Relaxed structures: Ba5Bi3

In Ba5Bi3, one Bi atom in 12 was replaced by Te or Pb. All runs used one cell of 32 atoms, in which the atoms and the lattice relaxed.

Ba5Bi3 (P63/mcm), relaxed in r2SCAN:
{"group": "P6_3/mcm", "cell": {"a": 10.267, "c": 7.975}, "sites": [["Ba", "4d", "1/3", "2/3", 0], ["Ba", "6g", 0, 0.2592, 0.25], ["Bi", "6g", 0, 0.389, 0.75]]}

Ba5Bi3 (P63/mcm), relaxed in PBEsol:
{"group": "P6_3/mcm", "cell": {"a": 10.138, "c": 7.743}, "sites": [["Ba", "4d", "1/3", "2/3", 0], ["Ba", "6g", 0, 0.2602, 0.25], ["Bi", "6g", 0, 0.3889, 0.75]]}

Ba5Bi3 (P63/mcm), relaxed in HSE06:
{"group": "P6_3/mcm", "cell": {"a": 10.24, "c": 7.996}, "sites": [["Ba", "4d", "1/3", "2/3", 0], ["Ba", "6g", 0, 0.2583, 0.25], ["Bi", "6g", 0, 0.39, 0.75]]}

Te substituting for Bi in Ba5Bi3 (P63/mcm), 1 in 12, relaxed in r2SCAN:
{"group": "Amm2", "cell": {"a": 16.027, "b": 17.739, "c": 10.217}, "sites": [["Ba", "2a", 0, 0, 0.2554], ["Ba", "2b", 0.5, 0, 0.2513], ["Ba", "4c", 0.2416, 0, 0.7472], ["Ba", "4d", 0, 0.128, 0.8738], ["Ba", "4e", 0.5, 0.1268, 0.8735], ["Ba", "8f", 0.1249, 0.1675, 0.4997], ["Ba", "8f", 0.2511, 0.1266, 0.1274], ["Ba", "8f", 0.3739, 0.1681, 0.4984], ["Bi", "2a", 0, 0, 0.6096], ["Bi", "4c", 0.2529, 0, 0.3942], ["Bi", "4d", 0, 0.1959, 0.1969], ["Bi", "4e", 0.5, 0.196, 0.1952], ["Bi", "8f", 0.2517, 0.1957, 0.8036], ["Te", "2b", 0.5, 0, 0.606]]}

Te substituting for Bi in Ba5Bi3 (P63/mcm), 1 in 12, relaxed in PBEsol:
{"group": "Amm2", "cell": {"a": 15.462, "b": 17.543, "c": 10.108}, "sites": [["Ba", "2a", 0, 0, 0.2591], ["Ba", "2b", 0.5, 0, 0.2553], ["Ba", "4c", 0.2436, 0, 0.7438], ["Ba", "4d", 0, 0.1295, 0.8721], ["Ba", "4e", 0.5, 0.1283, 0.8715], ["Ba", "8f", 0.1253, 0.1674, 0.5], ["Ba", "8f", 0.2514, 0.1283, 0.1289], ["Ba", "8f", 0.3748, 0.1674, 0.4983], ["Bi", "2a", 0, 0, 0.6113], ["Bi", "4c", 0.2523, 0, 0.3922], ["Bi", "4d", 0, 0.195, 0.196], ["Bi", "4e", 0.5, 0.195, 0.194], ["Bi", "8f", 0.252, 0.1949, 0.8045], ["Te", "2b", 0.5, 0, 0.6086]]}

Te substituting for Bi in Ba5Bi3 (P63/mcm), 1 in 12, relaxed in HSE06:
{"group": "Amm2", "cell": {"a": 16.072, "b": 17.695, "c": 10.192}, "sites": [["Ba", "2a", 0, 0, 0.2546], ["Ba", "2b", 0.5, 0, 0.2509], ["Ba", "4c", 0.2409, 0, 0.7478], ["Ba", "4d", 0, 0.1277, 0.8741], ["Ba", "4e", 0.5, 0.1266, 0.8738], ["Ba", "8f", 0.1248, 0.1676, 0.4996], ["Ba", "8f", 0.2513, 0.1264, 0.1271], ["Ba", "8f", 0.3738, 0.168, 0.4985], ["Bi", "2a", 0, 0, 0.6085], ["Bi", "4c", 0.2529, 0, 0.3951], ["Bi", "4d", 0, 0.1963, 0.1973], ["Bi", "4e", 0.5, 0.1965, 0.1958], ["Bi", "8f", 0.2517, 0.1962, 0.8032], ["Te", "2b", 0.5, 0, 0.6048]]}

Pb substituting for Bi in Ba5Bi3 (P63/mcm), 1 in 12, relaxed in r2SCAN:
{"group": "Amm2", "cell": {"a": 15.92, "b": 17.819, "c": 10.291}, "sites": [["Ba", "2a", 0, 0, 0.2597], ["Ba", "2b", 0.5, 0, 0.2701], ["Ba", "4c", 0.2529, 0, 0.7365], ["Ba", "4d", 0, 0.1304, 0.8683], ["Ba", "4e", 0.5, 0.1328, 0.8658], ["Ba", "8f", 0.125, 0.1662, 0.4995], ["Ba", "8f", 0.2492, 0.1322, 0.1314], ["Ba", "8f", 0.3756, 0.1651, 0.5024], ["Bi", "2a", 0, 0, 0.6106], ["Bi", "4c", 0.2488, 0, 0.385], ["Bi", "4d", 0, 0.1939, 0.1929], ["Bi", "4e", 0.5, 0.1919, 0.1925], ["Bi", "8f", 0.2484, 0.1935, 0.8069], ["Pb", "2b", 0.5, 0, 0.6166]]}

Pb substituting for Bi in Ba5Bi3 (P63/mcm), 1 in 12, relaxed in PBEsol:
{"group": "Amm2", "cell": {"a": 15.474, "b": 17.592, "c": 10.161}, "sites": [["Ba", "2a", 0, 0, 0.2686], ["Ba", "2b", 0.5, 0, 0.2615], ["Ba", "4c", 0.2476, 0, 0.7359], ["Ba", "4d", 0, 0.1324, 0.8667], ["Ba", "4e", 0.5, 0.1313, 0.8674], ["Ba", "8f", 0.1246, 0.1654, 0.5024], ["Ba", "8f", 0.2499, 0.1324, 0.1318], ["Ba", "8f", 0.375, 0.1664, 0.4993], ["Bi", "2b", 0.5, 0, 0.611], ["Bi", "4c", 0.2516, 0, 0.3854], ["Bi", "4d", 0, 0.1928, 0.1935], ["Bi", "4e", 0.5, 0.1937, 0.1927], ["Bi", "8f", 0.2517, 0.1936, 0.8068], ["Pb", "2a", 0, 0, 0.6144]]}

Pb substituting for Bi in Ba5Bi3 (P63/mcm), 1 in 12, relaxed in HSE06:
{"group": "Amm2", "cell": {"a": 15.953, "b": 17.777, "c": 10.267}, "sites": [["Ba", "2a", 0, 0, 0.2703], ["Ba", "2b", 0.5, 0, 0.2586], ["Ba", "4c", 0.2471, 0, 0.7371], ["Ba", "4d", 0, 0.1332, 0.8655], ["Ba", "4e", 0.5, 0.1297, 0.8691], ["Ba", "8f", 0.1246, 0.1653, 0.5021], ["Ba", "8f", 0.2517, 0.1318, 0.1311], ["Ba", "8f", 0.3752, 0.1662, 0.4997], ["Bi", "2b", 0.5, 0, 0.6096], ["Bi", "4c", 0.2512, 0, 0.3857], ["Bi", "4d", 0, 0.1919, 0.1924], ["Bi", "4e", 0.5, 0.1945, 0.1936], ["Bi", "8f", 0.2513, 0.194, 0.8066], ["Pb", "2a", 0, 0, 0.6167]]}
